Relaxed structures: CsBrI6

In CsBrI6, every Cs atom was replaced by K or Rb. Each began in the structure of CsBrI6, and the atoms and the lattice relaxed within its symmetry.

CsBrI6 (R-3m), unstable to distortion according to a learned potential, relaxed in PBEsol (GPAW):
{"group": "R-3m", "cell": {"a": 11.511, "c": 9.627}, "sites": [["Br", "3b", 0, 0, 0.5], ["Cs", "3a", 0, 0, 0], ["I", "18h", 0.0844, 0.5422, 0.3858]]}

CsBrI6 (R-3m), unstable to distortion according to a learned potential, relaxed in LDA (Quantum ESPRESSO):
{"group": "R-3m", "cell": {"a": 11.044, "c": 9.599}, "sites": [["Br", "3b", 0, 0, 0.5], ["Cs", "3a", 0, 0, 0], ["I", "18h", 0.0844, 0.5422, 0.3842]]}

CsBrI6 (started in R-3m), unstable to distortion according to a learned potential, relaxed in r2SCAN (VASP):
{"group": "C2/m", "cell": {"a": 9.429, "b": 11.954, "c": 7.616, "beta": 112.07}, "sites": [["Br", "2d", 0, 0.5, 0.5], ["Cs", "2a", 0, 0, 0], ["I", "4i", 0.1538, 0, 0.5311], ["I", "8j", 0.1575, 0.3112, 0.8462]]}

KBrI6 (started in R-3m), unstable to distortion according to a learned potential, relaxed in LDA (Quantum ESPRESSO) (doubtful: it relaxed to a cell whose proportions differ from the given one's by over 8%):
{"group": "C2/m", "cell": {"a": 8.887, "b": 11.465, "c": 7.255, "beta": 114.07}, "sites": [["Br", "2d", 0, 0.5, 0.5], ["I", "4i", 0.1598, 0, 0.5194], ["I", "8j", 0.1604, 0.3203, 0.8401], ["K", "2a", 0, 0, 0]]}

KBrI6 (started in R-3m), unstable to distortion according to a learned potential, relaxed in r2SCAN (VASP) (doubtful: it relaxed to a cell whose proportions differ from the given one's by over 8%):
{"group": "C2/m", "cell": {"a": 9.276, "b": 13.066, "c": 8.011, "beta": 124.68}, "sites": [["Br", "2d", 0, 0.5, 0.5], ["I", "4i", 0.1561, 0, 0.5179], ["I", "8j", 0.163, 0.3191, 0.844], ["K", "2a", 0, 0, 0]]}

RbBrI6 (R-3m), unstable to distortion according to a learned potential, relaxed in LDA (Quantum ESPRESSO):
{"group": "R-3m", "cell": {"a": 11.151, "c": 9.32}, "sites": [["Br", "3b", 0, 0, 0.5], ["I", "18h", 0.0888, 0.5444, 0.3852], ["Rb", "3a", 0, 0, 0]]}

RbBrI6 (started in R-3m), unstable to distortion according to a learned potential, relaxed in r2SCAN (VASP):
{"group": "C2/m", "cell": {"a": 9.324, "b": 12.256, "c": 7.7, "beta": 116.15}, "sites": [["Br", "2d", 0, 0.5, 0.5], ["I", "4i", 0.1554, 0, 0.524], ["I", "8j", 0.1603, 0.3157, 0.8447], ["Rb", "2a", 0, 0, 0]]}

RbBrI6 (C2/m), held on the lattice of CsBrI6, relaxed in PBEsol (GPAW):
{"group": "C2/m", "cell": {"a": 9.234, "b": 11.519, "c": 7.382, "beta": 110.3}, "sites": [["Br", "2d", 0, 0.5, 0.5], ["I", "4i", 0.1548, 0, 0.5204], ["I", "8j", 0.1624, 0.3172, 0.8452], ["Rb", "2a", 0, 0, 0]]}

RbBrI6 (C2/m), held on the lattice of CsBrI6, relaxed in LDA (Quantum ESPRESSO):
{"group": "C2/m", "cell": {"a": 9.031, "b": 11.045, "c": 7.134, "beta": 108.26}, "sites": [["Br", "2d", 0, 0.5, 0.5], ["I", "4i", 0.1568, 0, 0.5234], ["I", "8j", 0.1599, 0.3167, 0.8432], ["Rb", "2a", 0, 0, 0]]}

RbBrI6 (C2/m), held on the lattice of CsBrI6, relaxed in r2SCAN (VASP):
{"group": "C2/m", "cell": {"a": 9.431, "b": 11.958, "c": 7.614, "beta": 112.07}, "sites": [["Br", "2d", 0, 0.5, 0.5], ["I", "4i", 0.1517, 0, 0.5206], ["I", "8j", 0.1639, 0.3156, 0.8483], ["Rb", "2a", 0, 0, 0]]}
